Computed properties of HfVSi2 (Pmn21)

This crystal was built from ScVSi2 (Pmn21; itself made from TiSi by substitution) by replacing Sc by Hf.

The geometry is from LDA (VASP, 500 eV cutoff) under symmetry constraints. Single-point runs followed with rSCAN (GPAW). Values from the machine-learned potential PET-OMat-S follow a separate relaxation.

Computing times, on virtual CPUs of a shared server
Method | k-points | One run
LDA (VASP) | 10×5×7 | not given
rSCAN (GPAW) | 10×5×7 | 1.7 min on 8 CPUs
PET-OMat-S | n/a | under 1 s on 1 CPU
One run is the wall time to compute the 8-atom cell from scratch, at fixed geometry with those k-points, plus any analysis of its bands, orbitals and charges, which differs between methods.

The density of states is a broadened average over interpolated bands, and can be 20% or more from the value at the Fermi level itself.

data_HfVSi2
_symmetry_space_group_name_H-M 'Pmn21'
_symmetry_Int_Tables_number 31
_cell_length_a 3.654
_cell_length_b 6.36
_cell_length_c 4.988
_cell_angle_alpha 90
_cell_angle_beta 90
_cell_angle_gamma 90
loop_
_atom_site_label
_atom_site_fract_x
_atom_site_fract_y
_atom_site_fract_z
Si1 0 0.1797 0.8539
Si2 0 0.7326 0.6435
Hf1 0 0.5743 0.13
V1 0 0.0764 0.3726

Property | LDA | PET-OMat-S | rSCAN
Formation energy (eV/atom) | −0.652 | −0.590 | n/a
Volume per atom (Å³) | 14.49 | 15.14 | n/a
Bulk modulus (GPa) | n/a | 161 | n/a
Density of states at E_F (states/eV per atom) | 0.64 | n/a | 0.56
Highest phonon at Γ (cm⁻¹) | 462 | 436 | n/a

It has no band gap in LDA, and the states at the Fermi level are mainly V d.

At 0 K, LDA finds no imaginary vibration at the zone centre.